Computed properties of TiWNiSi3 (Amm2)

TiWNiSi3 was built from TiNbNiSi3 (Amm2; itself made from TiSi2 by substitution) by replacing Nb by W.

We optimised the atoms and lattice with plane-wave r2SCAN in VASP, keeping the symmetry. We then ran the hybrid HSE06 (VASP) on the result. For comparison we relaxed it with PBEsol (VASP) and the machine-learned potential MACE-MPA-0.

Computing times, on virtual CPUs of a shared Intel Xeon server
Method | k-points | One run
r2SCAN (VASP) | 11×11×11 | not given
r2SCAN (GPAW) | 11×11×11 | 7.1 min on 8 CPUs
PBEsol (VASP) | 11×11×11 | not given
SCAN (VASP) | 11×11×11 | not given
HSE06 (VASP) | 10×10×10 | not given
MACE-MPA-0 | n/a | under 1 s on 1 CPU
One run is the wall time to compute the 6-atom cell from scratch, at fixed geometry with those k-points, plus any analysis of its bands, orbitals and charges, which differs between methods. HSE06 (VASP) takes its exact exchange from every second k-point along each axis.

A machine-learned potential finds that this structure, once disturbed, distorts and gains at least 20 meV per atom. The properties listed below are for a state with no moment on Ni. HSE06 tends to make a metal's bands too wide and its moments too large, so a GGA is often nearer to measurement. The density of states is a broadened average over interpolated bands, and can be 20% or more from the value at the Fermi level itself.

The crystal is orthorhombic (Amm2). Its primitive cell in extended XYZ format, in Å:
6
Lattice="0 -3.5268 0 3.4266 0 0 0 1.7634 6.6852" pbc="T T T"
Si 1.713 0 5.924
Si 0 -1.763 1.333
Si 1.713 -1.763 3.325
Ti 1.713 0 1.126
Ni 0 0 3.097
W 0 -1.763 5.251

At 0 K, MACE-MPA-0 finds a vibration that is very soft or unstable.

Property | Method and value
Formation energy (eV/atom) | r2SCAN gives −0.299, PBEsol gives −0.412, MACE-MPA-0 gives −0.348
Volume per atom (Å³) | r2SCAN gives 13.47, PBEsol gives 13.32, MACE-MPA-0 gives 13.61
Bulk modulus (GPa) | MACE-MPA-0 gives 145
Density of states at E_F (states/eV per atom) | r2SCAN gives 0.47, HSE06 gives 0.32, PBEsol gives 0.51

It has no band gap in r2SCAN, and the states at the Fermi level are mainly Ni d, Ti d and W d. It has none in HSE06 either.